Relaxed structures: GeSi3

In GeSi3, every Ge atom was replaced by C or Sn. Each began in the structure of GeSi3, and the atoms and the lattice relaxed within its symmetry.

CSi3 (Imm2), relaxed in PBEsol (GPAW):
{"group": "Imm2", "cell": {"a": 3.353, "b": 11.485, "c": 6.123}, "sites": [["C", "4d", 0, 0.4268, 0.6617], ["Si", "4d", 0, 0.0969, 0.6628], ["Si", "4d", 0, 0.1373, 0.296], ["Si", "4d", 0, 0.3407, 0.3794]]}

SnSi3 (Imm2), relaxed in PBEsol (GPAW):
{"group": "Imm2", "cell": {"a": 4.019, "b": 13.236, "c": 6.97}, "sites": [["Si", "4d", 0, 0.1513, 0.3169], ["Si", "4d", 0, 0.3295, 0.3508], ["Si", "4d", 0, 0.4068, 0.6602], ["Sn", "4d", 0, 0.1027, 0.6721]]}

SnSi3 (Imm2), held on the lattice of GeSi3, relaxed in PBEsol (GPAW):
{"group": "Imm2", "cell": {"a": 3.876, "b": 12.784, "c": 6.698}, "sites": [["Si", "4d", 0, 0.1454, 0.3157], ["Si", "4d", 0, 0.3236, 0.3523], ["Si", "4d", 0, 0.408, 0.6555], ["Sn", "4d", 0, 0.1031, 0.6764]]}
